Relaxed structures: SnGeBi2Te5

Biaxial strain was applied to SnGeBi2Te5 in the (0001) plane. Positive strain is tensile. Indices refer to the conventional cell of the ordered crystal (R3m). The atoms and the rest of the lattice relaxed, so that the only stress is the imposed one.

SnGeBi2Te5 (R3m), -2.4% biaxial strain in the (0001) plane, relaxed in rev-vdW-DF2 (VASP):
{"group": "R3m", "cell": {"a": 4.247, "c": 55.716}, "sites": [["Bi", "3a", 0, 0, 0.1011], ["Bi", "3a", 0, 0, 0.6914], ["Ge", "3a", 0, 0, 0.5055], ["Sn", "3a", 0, 0, 0.9081], ["Te", "3a", 0, 0, 0.1982], ["Te", "3a", 0, 0, 0.3973], ["Te", "3a", 0, 0, 0.6045], ["Te", "3a", 0, 0, 0.8014], ["Te", "3a", 0, 0, 0.9924]]}

SnGeBi2Te5 (R3m), -1.2% biaxial strain in the (0001) plane, relaxed in rev-vdW-DF2 (VASP):
{"group": "R3m", "cell": {"a": 4.299, "c": 55.065}, "sites": [["Bi", "3a", 0, 0, 0.1012], ["Bi", "3a", 0, 0, 0.6916], ["Ge", "3a", 0, 0, 0.5056], ["Sn", "3a", 0, 0, 0.9079], ["Te", "3a", 0, 0, 0.1982], ["Te", "3a", 0, 0, 0.3975], ["Te", "3a", 0, 0, 0.6042], ["Te", "3a", 0, 0, 0.8012], ["Te", "3a", 0, 0, 0.9927]]}

SnGeBi2Te5 (R3m), +1.2% biaxial strain in the (0001) plane, relaxed in rev-vdW-DF2 (VASP):
{"group": "R3m", "cell": {"a": 4.404, "c": 53.863}, "sites": [["Bi", "3a", 0, 0, 0.3083], ["Bi", "3a", 0, 0, 0.8988], ["Ge", "3a", 0, 0, 0.4942], ["Sn", "3a", 0, 0, 0.0923], ["Te", "3a", 0, 0, 0.007], ["Te", "3a", 0, 0, 0.1989], ["Te", "3a", 0, 0, 0.3962], ["Te", "3a", 0, 0, 0.6024], ["Te", "3a", 0, 0, 0.8018]]}

SnGeBi2Te5 (R3m), +2.4% biaxial strain in the (0001) plane, relaxed in rev-vdW-DF2 (VASP):
{"group": "R3m", "cell": {"a": 4.456, "c": 53.244}, "sites": [["Bi", "3a", 0, 0, 0.3083], ["Bi", "3a", 0, 0, 0.8988], ["Ge", "3a", 0, 0, 0.4941], ["Sn", "3a", 0, 0, 0.0924], ["Te", "3a", 0, 0, 0.0068], ["Te", "3a", 0, 0, 0.199], ["Te", "3a", 0, 0, 0.3963], ["Te", "3a", 0, 0, 0.6023], ["Te", "3a", 0, 0, 0.8018]]}

SnGeBi2Te5 (R3m), +2.4% biaxial strain in the (0001) plane, other dimensions held, relaxed in rev-vdW-DF2 (VASP):
{"group": "R3m", "cell": {"a": 4.456, "c": 54.469}, "sites": [["Bi", "3a", 0, 0, 0.3075], ["Bi", "3a", 0, 0, 0.8989], ["Ge", "3a", 0, 0, 0.4944], ["Sn", "3a", 0, 0, 0.0924], ["Te", "3a", 0, 0, 0.0055], ["Te", "3a", 0, 0, 0.1998], ["Te", "3a", 0, 0, 0.3969], ["Te", "3a", 0, 0, 0.6021], ["Te", "3a", 0, 0, 0.8025]]}
